Ca3Al2GaSi2TaO14 (C2)

Ca3Al2GaSi2TaO14 was derived from Ca3Ga3Si2TaO14 (P321) by replacing 66.7% of the Ga by Al in an ordered pattern.

Our DFT code relaxed the cell in HSE06, with our DFT code's soft PAW datasets, plane waves to 420 eV, Gaussian smearing of 0.02 eV, and energies, forces and stresses corrected to twice the k-points along each axis by r2SCAN's change. A copy was also relaxed with r2SCAN (our DFT code) and the machine-learned potential SevenNet-0.

Computing times, on virtual CPUs of a shared AMD EPYC server
Method | k-points | One run
HSE06 (our DFT code) | 2×2×3 | 97 s on 1 CPU
r2SCAN (our DFT code) | 3×3×4 | 84 s on 1 CPU
r2SCAN+rVV10 (VASP) | 3×3×4 | not given
HSE06+BSE (VASP) | 3×3×4 | not given
SevenNet-0 | n/a | under 1 s on 1 CPU
One run is the wall time to compute the 23-atom cell from scratch, at fixed geometry with those k-points, plus any analysis of its bands, orbitals and charges, which differs between methods. Semilocal runs correct the energies, forces and stresses of HSE06 (our DFT code) for a coarse k-mesh, and a single run's time leaves them out. The time of a method with +BSE in its name includes its semilocal bands and screening, but not the run whose gap it borrows.

The HSE06 k-mesh is coarse, which can put its gap about 0.05 eV off.

data_Ca3Al2GaSi2TaO14
_symmetry_space_group_name_H-M 'C2'
_symmetry_Int_Tables_number 5
_cell_length_a 13.958
_cell_length_b 8.076
_cell_length_c 4.935
_cell_angle_alpha 90
_cell_angle_beta 90.34
_cell_angle_gamma 90
loop_
_atom_site_label
_atom_site_fract_x
_atom_site_fract_y
_atom_site_fract_z
O1 0.1663 0.4999 0.2224
O2 0.0467 0.1818 0.2409
O3 0.3885 0.4808 0.2433
O4 0.0699 0.8443 0.2324
O5 0.4206 0.1005 0.3123
O6 0.1611 0.3118 0.6776
O7 0.2356 0.0802 0.3203
Si1 0.1676 0.498 0.5455
Ca1 0.2892 0.2873 0.0041
Ca2 0 0.4233 0
Al1 0.1294 0.1287 0.4989
Ga1 0 0.7456 0.5
Ta1 0 0.0043 0

Property | HSE06 | r2SCAN | SevenNet-0
Band gap (eV) | 6.25 | 5.10 | n/a
Formation energy (eV/atom) | −3.022 | −3.172 | −2.950
Volume per atom (Å³) | 12.09 | 12.03 | 12.47
Bulk modulus (GPa) | n/a | n/a | 98

In HSE06 the gap is indirect. Excitons were added by the Bethe-Salpeter equation (HSE06+BSE, in VASP), on PBEsol bands moved rigidly to the gap of HSE06. In tests, such excitons' binding energies lay up to 35% above those of published calculations. The ions are held still. In a polar crystal their screening weakens the real binding, at times severalfold if it is well under 1 eV. The equation's k-mesh and limited bands can put its refractive index 5% off, or 10% near the absorption edge. HSE06's gap is often 1 to 3 eV too narrow in a wide-gap crystal, and about 1 eV in a thin film, which puts the excitons too low by as much, and an index up to 15% too high. In HSE06+BSE, the lowest direct exciton's binding energy is 1.45 eV, the lowest bright exciton's energy is 4.87 eV and the mean refractive index at 589 nm is 1.86. The binding energy counts from the smallest direct gap, and that exciton is bright.

At 0 K, HSE06 finds no imaginary vibration at the zone centre.